Crystal record: SnTiPtSe6 (P-31c)

This crystal was built from SnPt2Se6 (P-31m; itself made from PtSe2 by substitution) by replacing 50% of the Pt by Ti in an ordered pattern, then rearranging the Ti and Pt atoms into a pattern of space group P-31c.

Method
r2SCAN+D3(BJ): meta-GGA DFT (VASP), gave the structure
HSE06+D3(BJ): hybrid DFT (VASP), at the r2SCAN+D3(BJ) geometry
rev-vdW-DF2: plane-wave DFT (VASP), relaxed for itself

Computing times, on virtual CPUs of a shared AMD EPYC server
Method | k-points | One run
r2SCAN+D3(BJ) (VASP) | 5×5×3 | not given
r2SCAN+D3(BJ) (GPAW) | 5×5×3 | 11 min on 8 CPUs
rev-vdW-DF2 (VASP) | 5×5×3 | not given
MS-PBEl (VASP) | 5×5×3 | not given
rSCAN (VASP) | 5×5×3 | not given
HSE06+D3(BJ) (VASP) | 3×3×2 | not given
One run is the wall time to compute the 18-atom cell from scratch, at fixed geometry with those k-points, plus any analysis of its bands, orbitals and charges, which differs between methods.

Spin-orbit coupling is left out of the properties listed below, though the crystal holds Pt. The density of states is a broadened average over interpolated bands, and can be 20% or more from the value at the Fermi level itself.

Structure
The crystal is trigonal (P-31c). Its primitive cell in extended XYZ format, in Å:
18
Lattice="6.3953 0 0 -3.1976 5.5385 0 0 0 12.1211" pbc="T T T"
Se 1.131 1.937 4.575
Se 1.056 1.98 10.635
Se -1.112 1.98 1.486
Se 5.208 1.937 7.546
Se 4.253 3.591 4.575
Se -2.067 3.634 10.635
Se 2.011 3.634 1.486
Se 2.086 3.591 7.546
Se 4.125 0.06 4.575
Se 0.927 5.511 10.635
Se -0.983 5.511 1.486
Se 2.215 0.06 7.546
Sn 6.367 0.016 0
Sn 6.367 0.016 6.061
Ti 3.17 1.862 0
Ti -0.028 3.709 6.061
Pt 3.17 1.862 6.061
Pt -0.028 3.709 0

Stability
In r2SCAN+D3(BJ) another ordering, of space group P-31m, lies 42 meV/atom lower.

Properties
Method | Band gap (eV) | Formation energy (eV/atom) | Volume per atom (Å³) | Density of states within 0.4 eV of E_F (states/eV per atom)
r2SCAN+D3(BJ) | 0.31 | −0.664 | 23.85 | n/a
HSE06+D3(BJ) | 0.75 | n/a | n/a | n/a
rev-vdW-DF2 | 0.00 | −0.551 | 23.58 | 0.41

In r2SCAN+D3(BJ) the gap is indirect; the valence edge is mainly Se p; the conduction edge is mainly Ti d.